Relaxed structures: MgYAu2

In MgYAu2, one Mg atom in 8 was replaced by Cd or In. All runs used one cell of 32 atoms, in which the atoms and the lattice relaxed.

MgYAu2 (Fm-3m), relaxed in r2SCAN+SOC:
{"group": "Fm-3m", "cell": {"a": 6.881}, "sites": [["Au", "8c", 0.25, 0.25, 0.25], ["Mg", "4b", 0, 0, 0.5], ["Y", "4a", 0, 0, 0]]}

Cd substituting for Mg in MgYAu2 (Fm-3m), 1 in 8, relaxed in r2SCAN:
{"group": "Fm-3m", "cell": {"a": 13.798}, "sites": [["Au", "32f", 0.1238, 0.1238, 0.1238], ["Au", "32f", 0.1278, 0.1278, 0.3722], ["Cd", "4b", 0, 0, 0.5], ["Mg", "4a", 0, 0, 0], ["Mg", "24d", 0, 0.25, 0.25], ["Y", "8c", 0.25, 0.25, 0.25], ["Y", "24e", 0, 0, 0.2525]]}

Cd substituting for Mg in MgYAu2 (Fm-3m), 1 in 8, relaxed in PBEsol:
{"group": "Fm-3m", "cell": {"a": 13.681}, "sites": [["Au", "32f", 0.1239, 0.1239, 0.1239], ["Au", "32f", 0.1275, 0.1275, 0.3725], ["Cd", "4b", 0, 0, 0.5], ["Mg", "4a", 0, 0, 0], ["Mg", "24d", 0, 0.25, 0.25], ["Y", "8c", 0.25, 0.25, 0.25], ["Y", "24e", 0, 0, 0.2525]]}

Cd substituting for Mg in MgYAu2 (Fm-3m), 1 in 8, relaxed in r2SCAN+SOC:
{"group": "Fm-3m", "cell": {"a": 13.769}, "sites": [["Au", "32f", 0.1237, 0.1237, 0.1237], ["Au", "32f", 0.1279, 0.1279, 0.3721], ["Cd", "4b", 0, 0, 0.5], ["Mg", "4a", 0, 0, 0], ["Mg", "24d", 0, 0.25, 0.25], ["Y", "8c", 0.25, 0.25, 0.25], ["Y", "24e", 0, 0, 0.2527]]}

Cd substituting for Mg in MgYAu2 (Fm-3m), 1 in 8, relaxed in HSE06:
{"group": "Fm-3m", "cell": {"a": 13.835}, "sites": [["Au", "32f", 0.124, 0.124, 0.124], ["Au", "32f", 0.1276, 0.1276, 0.3724], ["Cd", "4b", 0, 0, 0.5], ["Mg", "4a", 0, 0, 0], ["Mg", "24d", 0, 0.25, 0.25], ["Y", "8c", 0.25, 0.25, 0.25], ["Y", "24e", 0, 0, 0.2522]]}

Cd substituting for Mg in MgYAu2 (Fm-3m), 1 in 8, relaxed in HSE12s:
{"group": "Fm-3m", "cell": {"a": 13.852}, "sites": [["Au", "32f", 0.1241, 0.1241, 0.1241], ["Au", "32f", 0.1275, 0.1275, 0.3725], ["Cd", "4b", 0, 0, 0.5], ["Mg", "4a", 0, 0, 0], ["Mg", "24d", 0, 0.25, 0.25], ["Y", "8c", 0.25, 0.25, 0.25], ["Y", "24e", 0, 0, 0.2521]]}

In substituting for Mg in MgYAu2 (Fm-3m), 1 in 8, relaxed in r2SCAN:
{"group": "Fm-3m", "cell": {"a": 13.808}, "sites": [["Au", "32f", 0.1237, 0.1237, 0.1237], ["Au", "32f", 0.128, 0.128, 0.372], ["In", "4b", 0, 0, 0.5], ["Mg", "4a", 0, 0, 0], ["Mg", "24d", 0, 0.25, 0.25], ["Y", "8c", 0.25, 0.25, 0.25], ["Y", "24e", 0, 0, 0.2525]]}

In substituting for Mg in MgYAu2 (Fm-3m), 1 in 8, relaxed in PBEsol:
{"group": "Fm-3m", "cell": {"a": 13.693}, "sites": [["Au", "32f", 0.124, 0.124, 0.124], ["Au", "32f", 0.1277, 0.1277, 0.3723], ["In", "4b", 0, 0, 0.5], ["Mg", "4a", 0, 0, 0], ["Mg", "24d", 0, 0.25, 0.25], ["Y", "8c", 0.25, 0.25, 0.25], ["Y", "24e", 0, 0, 0.2522]]}

In substituting for Mg in MgYAu2 (Fm-3m), 1 in 8, relaxed in r2SCAN+SOC:
{"group": "Fm-3m", "cell": {"a": 13.778}, "sites": [["Au", "32f", 0.1237, 0.1237, 0.1237], ["Au", "32f", 0.128, 0.128, 0.372], ["In", "4b", 0, 0, 0.5], ["Mg", "4a", 0, 0, 0], ["Mg", "24d", 0, 0.25, 0.25], ["Y", "8c", 0.25, 0.25, 0.25], ["Y", "24e", 0, 0, 0.2525]]}

In substituting for Mg in MgYAu2 (Fm-3m), 1 in 8, relaxed in HSE06:
{"group": "Fm-3m", "cell": {"a": 13.842}, "sites": [["Au", "32f", 0.1241, 0.1241, 0.1241], ["Au", "32f", 0.1275, 0.1275, 0.3725], ["In", "4b", 0, 0, 0.5], ["Mg", "4a", 0, 0, 0], ["Mg", "24d", 0, 0.25, 0.25], ["Y", "8c", 0.25, 0.25, 0.25], ["Y", "24e", 0, 0, 0.2522]]}

In substituting for Mg in MgYAu2 (Fm-3m), 1 in 8, relaxed in HSE12s:
{"group": "Fm-3m", "cell": {"a": 13.858}, "sites": [["Au", "32f", 0.1241, 0.1241, 0.1241], ["Au", "32f", 0.1275, 0.1275, 0.3725], ["In", "4b", 0, 0, 0.5], ["Mg", "4a", 0, 0, 0], ["Mg", "24d", 0, 0.25, 0.25], ["Y", "8c", 0.25, 0.25, 0.25], ["Y", "24e", 0, 0, 0.2523]]}
